Relaxed structures: Si3H

The hydrogen that caps both faces of a (0001) film of Si was replaced by F, Cl or Br. The film has 8 atoms in its cell. They relaxed, at the in-plane lattice that an earlier step gave it.

A sheet of Si3H, relaxed in PBEsol (Quantum ESPRESSO):
8
Lattice="3.824 0 0 -1.912 3.3117 0 0 0 23.0602" pbc="T T F"
H 0 2.208 6.496
Si 0 2.208 8.002
Si 1.912 1.104 8.77
Si 1.912 1.104 11.131
Si 0 2.208 11.929
Si 0 2.208 14.29
Si 1.912 1.104 15.058
H 1.912 1.104 16.564

A sheet of Si3H, with F for the outermost H, relaxed in PBEsol (Quantum ESPRESSO) (doubtful):
8
Lattice="3.824 0 0 -1.912 3.3117 0 0 0 23.3485" pbc="T T F"
F 0 2.208 6.541
Si 0 2.208 8.15
Si 1.912 1.104 8.914
Si 1.912 1.104 11.276
Si 0 2.208 12.073
Si 0 2.208 14.435
Si 1.912 1.104 15.199
F 1.912 1.104 16.808

A sheet of Si3H, with Cl for the outermost H, relaxed in PBEsol (Quantum ESPRESSO):
8
Lattice="3.824 0 0 -1.912 3.3117 0 0 0 24.2485" pbc="T T F"
Cl 0 2.208 6.523
Si 0 2.208 8.586
Si 1.912 1.104 9.362
Si 1.912 1.104 11.725
Si 0 2.208 12.523
Si 0 2.208 14.887
Si 1.912 1.104 15.663
Cl 1.912 1.104 17.725

A sheet of Si3H, with Br for the outermost H, relaxed in PBEsol (Quantum ESPRESSO):
8
Lattice="3.824 0 0 -1.912 3.3117 0 0 0 24.6085" pbc="T T F"
Br 0 2.208 6.542
Si 0 2.208 8.767
Si 1.912 1.104 9.54
Si 1.912 1.104 11.905
Si 0 2.208 12.703
Si 0 2.208 15.068
Si 1.912 1.104 15.842
Br 1.912 1.104 18.066
